Relaxed structures: Sb3AsS2Se4

In Sb3AsS2Se4, every Sb atom was replaced by Sc, In or Bi. Each began in the structure of Sb3AsS2Se4, and the atoms and the lattice relaxed within its symmetry.

Sb3AsS2Se4 (Cm), relaxed in BEEF-vdW (VASP):
{"group": "Cm", "cell": {"a": 20.586, "b": 3.953, "c": 7.222, "beta": 96.47}, "sites": [["As", "2a", 0.1026, 0, 0.6915], ["S", "2a", 0.0036, 0.5, 0.4755], ["S", "2a", 0.4982, 0.5, 0.0304], ["Sb", "2a", 0.0798, 0.5, 0.2158], ["Sb", "2a", 0.4028, 0, 0.801], ["Sb", "2a", 0.4193, 0.5, 0.2911], ["Se", "2a", 0.1631, 0, 0.4154], ["Se", "2a", 0.1644, 0.5, 0.8595], ["Se", "2a", 0.3304, 0.5, 0.6207], ["Se", "2a", 0.3358, 0, 0.099]]}

Sb3AsS2Se4 (Cm), relaxed in LDA (CP2K):
{"group": "Cm", "cell": {"a": 18.189, "b": 3.891, "c": 6.755, "beta": 96.98}, "sites": [["As", "2a", 0.0952, 0, 0.6951], ["S", "2a", 0.0025, 0, 0.9919], ["S", "2a", 0.0048, 0.5, 0.5108], ["Sb", "2a", 0.0944, 0.5, 0.1987], ["Sb", "2a", 0.4064, 0.5, 0.304], ["Sb", "2a", 0.4069, 0, 0.8015], ["Se", "2a", 0.1753, 0.5, 0.8732], ["Se", "2a", 0.179, 0, 0.4112], ["Se", "2a", 0.3174, 0, 0.1092], ["Se", "2a", 0.318, 0.5, 0.6045]]}

Sc3AsS2Se4 (Cm), relaxed in rVV10 (our DFT code):
{"group": "Cm", "cell": {"a": 18.69, "b": 3.795, "c": 6.636, "beta": 96.68}, "sites": [["As", "2a", 0.3921, 0.5, 0.3033], ["S", "2a", 0.0023, 0, 0.9909], ["S", "2a", 0.0057, 0.5, 0.5134], ["Sc", "2a", 0.0903, 0.5, 0.2002], ["Sc", "2a", 0.0923, 0, 0.6979], ["Sc", "2a", 0.423, 0, 0.7949], ["Se", "2a", 0.1675, 0, 0.3879], ["Se", "2a", 0.1693, 0.5, 0.8966], ["Se", "2a", 0.3257, 0, 0.0985], ["Se", "2a", 0.3318, 0.5, 0.6162]]}

Sc3AsS2Se4 (Cm), relaxed in BEEF-vdW (VASP):
{"group": "Cm", "cell": {"a": 19.654, "b": 3.798, "c": 6.655, "beta": 96.44}, "sites": [["As", "2a", 0.1027, 0, 0.694], ["S", "2a", 0.4949, 0, 0.4853], ["S", "2a", 0.4983, 0.5, 0.0114], ["Sc", "2a", 0.0728, 0.5, 0.2052], ["Sc", "2a", 0.4121, 0.5, 0.3026], ["Sc", "2a", 0.4135, 0, 0.8017], ["Se", "2a", 0.1596, 0, 0.3837], ["Se", "2a", 0.1652, 0.5, 0.8959], ["Se", "2a", 0.3397, 0, 0.1055], ["Se", "2a", 0.3412, 0.5, 0.6146]]}

Sc3AsS2Se4 (Cm), relaxed in HSE06+D3(BJ) (our DFT code):
{"group": "Cm", "cell": {"a": 18.086, "b": 3.695, "c": 6.471, "beta": 96.67}, "sites": [["As", "2a", 0.1068, 0, 0.6951], ["S", "2a", 0.4958, 0, 0.4899], ["S", "2a", 0.4984, 0.5, 0.0074], ["Sc", "2a", 0.0793, 0.5, 0.204], ["Sc", "2a", 0.4073, 0.5, 0.3028], ["Sc", "2a", 0.4092, 0, 0.8001], ["Se", "2a", 0.1706, 0, 0.389], ["Se", "2a", 0.1745, 0.5, 0.8963], ["Se", "2a", 0.3282, 0, 0.1036], ["Se", "2a", 0.3299, 0.5, 0.6118]]}

Sc3AsS2Se4 (Cm), relaxed in LDA (CP2K):
{"group": "Cm", "cell": {"a": 18.082, "b": 3.682, "c": 6.438, "beta": 96.75}, "sites": [["As", "2a", 0.1052, 0, 0.6955], ["S", "2a", 0.4961, 0, 0.4922], ["S", "2a", 0.4979, 0.5, 0.0047], ["Sc", "2a", 0.0781, 0.5, 0.2029], ["Sc", "2a", 0.4088, 0.5, 0.303], ["Sc", "2a", 0.4099, 0, 0.801], ["Se", "2a", 0.1693, 0, 0.3841], ["Se", "2a", 0.1743, 0.5, 0.9011], ["Se", "2a", 0.3294, 0, 0.1051], ["Se", "2a", 0.331, 0.5, 0.6103]]}

In3AsS2Se4 (Cm), relaxed in rVV10 (our DFT code):
{"group": "Cm", "cell": {"a": 18.696, "b": 3.963, "c": 6.846, "beta": 96.23}, "sites": [["As", "2a", 0.0987, 0, 0.6914], ["In", "2a", 0.093, 0.5, 0.1835], ["In", "2a", 0.398, 0, 0.7797], ["In", "2a", 0.4097, 0.5, 0.3033], ["S", "2a", 0.0042, 0, 0.0412], ["S", "2a", 0.496, 0, 0.5261], ["Se", "2a", 0.1696, 0, 0.4023], ["Se", "2a", 0.1747, 0.5, 0.872], ["Se", "2a", 0.3234, 0.5, 0.5948], ["Se", "2a", 0.3328, 0, 0.1057]]}

In3AsS2Se4 (Cm), relaxed in BEEF-vdW (VASP):
{"group": "Cm", "cell": {"a": 20.127, "b": 3.955, "c": 6.871, "beta": 95.22}, "sites": [["As", "2a", 0.0928, 0, 0.6915], ["In", "2a", 0.0882, 0.5, 0.1826], ["In", "2a", 0.3985, 0, 0.7676], ["In", "2a", 0.4176, 0.5, 0.3051], ["S", "2a", 0.0084, 0, 0.0555], ["S", "2a", 0.4937, 0, 0.5362], ["Se", "2a", 0.1588, 0, 0.405], ["Se", "2a", 0.1628, 0.5, 0.8647], ["Se", "2a", 0.3311, 0.5, 0.5858], ["Se", "2a", 0.348, 0, 0.1061]]}

In3AsS2Se4 (Cm), relaxed in HSE06+D3(BJ) (our DFT code):
{"group": "Cm", "cell": {"a": 18.159, "b": 3.822, "c": 6.596, "beta": 96.55}, "sites": [["As", "2a", 0.0983, 0, 0.6912], ["In", "2a", 0.0908, 0.5, 0.1919], ["In", "2a", 0.4022, 0, 0.7892], ["In", "2a", 0.4087, 0.5, 0.3035], ["S", "2a", 0.0022, 0, 0.0278], ["S", "2a", 0.4979, 0, 0.5097], ["Se", "2a", 0.1705, 0, 0.4029], ["Se", "2a", 0.1726, 0.5, 0.8739], ["Se", "2a", 0.3263, 0.5, 0.6028], ["Se", "2a", 0.3305, 0, 0.107]]}

In3AsS2Se4 (Cm), relaxed in LDA (CP2K):
{"group": "Cm", "cell": {"a": 18.048, "b": 3.842, "c": 6.617, "beta": 96.62}, "sites": [["As", "2a", 0.0961, 0, 0.6912], ["In", "2a", 0.0926, 0.5, 0.1902], ["In", "2a", 0.4028, 0, 0.791], ["In", "2a", 0.4083, 0.5, 0.3031], ["S", "2a", 0.0017, 0, 0.0255], ["S", "2a", 0.4986, 0, 0.5112], ["Se", "2a", 0.1713, 0, 0.4028], ["Se", "2a", 0.1737, 0.5, 0.8734], ["Se", "2a", 0.3257, 0.5, 0.6038], ["Se", "2a", 0.3292, 0, 0.1077]]}

Bi3AsS2Se4 (Cm), relaxed in rVV10 (our DFT code):
{"group": "Cm", "cell": {"a": 19.101, "b": 4.086, "c": 7.132, "beta": 97.11}, "sites": [["As", "2a", 0.1034, 0, 0.6896], ["Bi", "2a", 0.0923, 0.5, 0.2], ["Bi", "2a", 0.4039, 0, 0.8019], ["Bi", "2a", 0.4066, 0.5, 0.304], ["S", "2a", 0.0018, 0, 0.0046], ["S", "2a", 0.0038, 0.5, 0.5012], ["Se", "2a", 0.1743, 0.5, 0.8657], ["Se", "2a", 0.1783, 0, 0.4195], ["Se", "2a", 0.3171, 0, 0.106], ["Se", "2a", 0.3185, 0.5, 0.6075]]}

Bi3AsS2Se4 (Cm), relaxed in BEEF-vdW (VASP):
{"group": "Cm", "cell": {"a": 20.585, "b": 4.067, "c": 7.171, "beta": 96.32}, "sites": [["As", "2a", 0.4003, 0.5, 0.3157], ["Bi", "2a", 0.0861, 0, 0.6937], ["Bi", "2a", 0.0922, 0.5, 0.1935], ["Bi", "2a", 0.4162, 0, 0.7982], ["S", "2a", 0.4969, 0, 0.5078], ["S", "2a", 0.4988, 0.5, 0.9871], ["Se", "2a", 0.1687, 0.5, 0.8905], ["Se", "2a", 0.1692, 0, 0.385], ["Se", "2a", 0.3339, 0.5, 0.5837], ["Se", "2a", 0.3376, 0, 0.1448]]}

Bi3AsS2Se4 (Cm), relaxed in HSE06+D3(BJ) (our DFT code):
{"group": "Cm", "cell": {"a": 18.602, "b": 3.944, "c": 6.91, "beta": 96.87}, "sites": [["As", "2a", 0.3981, 0.5, 0.3108], ["Bi", "2a", 0.0932, 0, 0.6959], ["Bi", "2a", 0.0956, 0.5, 0.1979], ["Bi", "2a", 0.4076, 0, 0.7991], ["S", "2a", 0.4951, 0, 0.4972], ["S", "2a", 0.4975, 0.5, 0.9971], ["Se", "2a", 0.1812, 0, 0.3926], ["Se", "2a", 0.1828, 0.5, 0.8932], ["Se", "2a", 0.322, 0.5, 0.5777], ["Se", "2a", 0.3269, 0, 0.1385]]}

Bi3AsS2Se4 (Cm), relaxed in LDA (CP2K):
{"group": "Cm", "cell": {"a": 18.389, "b": 3.971, "c": 6.911, "beta": 97.05}, "sites": [["As", "2a", 0.0984, 0, 0.6922], ["Bi", "2a", 0.0955, 0.5, 0.1991], ["Bi", "2a", 0.4039, 0, 0.8011], ["Bi", "2a", 0.4065, 0.5, 0.3039], ["S", "2a", 0.0031, 0, 0.9939], ["S", "2a", 0.0066, 0.5, 0.5115], ["Se", "2a", 0.1752, 0.5, 0.8648], ["Se", "2a", 0.18, 0, 0.4209], ["Se", "2a", 0.3152, 0, 0.1088], ["Se", "2a", 0.3156, 0.5, 0.6037]]}

In3AsS2Se4 (Cm), held on the lattice of Sb3AsS2Se4, relaxed in r2SCAN+D3(BJ) (our DFT code):
{"group": "Cm", "cell": {"a": 19.165, "b": 3.904, "c": 6.874, "beta": 96.96}, "sites": [["As", "2a", 0.0953, 0, 0.6747], ["In", "2a", 0.086, 0.5, 0.1927], ["In", "2a", 0.4018, 0, 0.8296], ["In", "2a", 0.4145, 0.5, 0.3096], ["S", "2a", 0.002, 0.5, 0.4659], ["S", "2a", 0.498, 0.5, 0.0108], ["Se", "2a", 0.1613, 0.5, 0.8677], ["Se", "2a", 0.1656, 0, 0.3967], ["Se", "2a", 0.3337, 0, 0.1332], ["Se", "2a", 0.3419, 0.5, 0.6191]]}

In3AsS2Se4 (Cm), held on the lattice of Sb3AsS2Se4, relaxed in rVV10 (our DFT code):
{"group": "Cm", "cell": {"a": 18.945, "b": 4.006, "c": 6.977, "beta": 97.07}, "sites": [["As", "2a", 0.0981, 0, 0.6799], ["In", "2a", 0.0899, 0.5, 0.1972], ["In", "2a", 0.3996, 0, 0.8245], ["In", "2a", 0.4111, 0.5, 0.3055], ["S", "2a", 0.0016, 0.5, 0.4673], ["S", "2a", 0.4976, 0.5, 0.0095], ["Se", "2a", 0.1671, 0.5, 0.8723], ["Se", "2a", 0.1717, 0, 0.4004], ["Se", "2a", 0.3276, 0, 0.128], ["Se", "2a", 0.3358, 0.5, 0.6154]]}

In3AsS2Se4 (Cm), held on the lattice of Sb3AsS2Se4, relaxed in BEEF-vdW (VASP):
{"group": "Cm", "cell": {"a": 20.572, "b": 3.953, "c": 7.222, "beta": 96.48}, "sites": [["As", "2a", 0.4079, 0.5, 0.335], ["In", "2a", 0.0792, 0, 0.6835], ["In", "2a", 0.0973, 0.5, 0.1551], ["In", "2a", 0.4205, 0, 0.8129], ["S", "2a", 0.0016, 0, 0.9858], ["S", "2a", 0.4975, 0, 0.5454], ["Se", "2a", 0.1476, 0, 0.3716], ["Se", "2a", 0.1577, 0.5, 0.8529], ["Se", "2a", 0.3434, 0.5, 0.6119], ["Se", "2a", 0.3474, 0, 0.146]]}

In3AsS2Se4 (Cm), held on the lattice of Sb3AsS2Se4, relaxed in HSE06+D3(BJ) (our DFT code):
{"group": "Cm", "cell": {"a": 18.42, "b": 3.859, "c": 6.725, "beta": 96.92}, "sites": [["As", "2a", 0.4032, 0.5, 0.318], ["In", "2a", 0.089, 0, 0.6941], ["In", "2a", 0.098, 0.5, 0.1841], ["In", "2a", 0.4109, 0, 0.803], ["S", "2a", 0.0006, 0, 0.9878], ["S", "2a", 0.4994, 0, 0.5213], ["Se", "2a", 0.1654, 0, 0.3862], ["Se", "2a", 0.1705, 0.5, 0.8777], ["Se", "2a", 0.3298, 0.5, 0.5987], ["Se", "2a", 0.3333, 0, 0.1292]]}

In3AsS2Se4 (Cm), held on the lattice of Sb3AsS2Se4, relaxed in LDA (CP2K):
{"group": "Cm", "cell": {"a": 18.19, "b": 3.891, "c": 6.757, "beta": 96.98}, "sites": [["As", "2a", 0.0945, 0, 0.6826], ["In", "2a", 0.0917, 0.5, 0.1987], ["In", "2a", 0.4034, 0, 0.8149], ["In", "2a", 0.4095, 0.5, 0.3041], ["S", "2a", 0.0008, 0.5, 0.4797], ["S", "2a", 0.4993, 0.5, 0.0116], ["Se", "2a", 0.1675, 0.5, 0.8716], ["Se", "2a", 0.1721, 0, 0.4028], ["Se", "2a", 0.3278, 0, 0.1197], ["Se", "2a", 0.3334, 0.5, 0.6143]]}
